Relaxed structures: ZrO2

In ZrO2, one Zr atom in 8 was replaced by Mn or Te. All runs used one cell of 24 atoms, in which the atoms and the lattice relaxed.

Mn substituting for Zr in ZrO2 (P42/nmc), 1 in 8, spin-polarized, relaxed in PBEsol:
{"group": "Imm2", "cell": {"a": 6.895, "b": 7.367, "c": 10.363}, "sites": [["Mn", "2a", 0, 0, 0.7817], ["O", "4c", 0.2056, 0, 0.6623], ["O", "4c", 0.2249, 0, 0.1465], ["O", "4c", 0.2365, 0, 0.8996], ["O", "4c", 0.241, 0.5, 0.9033], ["O", "4d", 0, 0.2436, 0.8386], ["O", "4d", 0, 0.2508, 0.3496], ["O", "4d", 0, 0.295, 0.0972], ["O", "4d", 0, 0.2992, 0.5898], ["Zr", "2a", 0, 0, 0.266], ["Zr", "2b", 0, 0.5, 0.2458], ["Zr", "2b", 0, 0.5, 0.7427], ["Zr", "8e", 0.2493, 0.2512, 0.498]]}

Te substituting for Zr in ZrO2 (P42/nmc), 1 in 8, relaxed in PBEsol:
24
Lattice="0 7.2366 0.0147 -7.207 0 0 -3.6035 -3.6076 5.2063" pbc="T T T"
Zr -5.42 5.411 0.018
Zr -1.815 5.411 0.018
O -7.221 1.654 1.049
O -3.618 5.35 1.043
O -3.618 1.944 1.104
O -7.221 5.486 1.088
O -5.331 0.044 1.531
O -1.905 0.044 1.531
O -5.475 3.619 1.59
O -1.76 3.619 1.59
Te -7.221 0.157 2.448
Zr -3.618 3.617 2.63
Zr -3.618 0.005 2.711
Zr -7.221 3.703 2.652
O -3.618 -1.798 3.649
O -3.618 1.808 3.684
O -7.221 1.874 3.663
O -7.221 -1.916 3.819
O -9.088 0.01 4.211
O -5.354 0.01 4.211
O -9.101 3.612 4.192
O -5.341 3.612 4.192
Zr -8.952 -1.806 5.19
Zr -5.49 -1.806 5.19
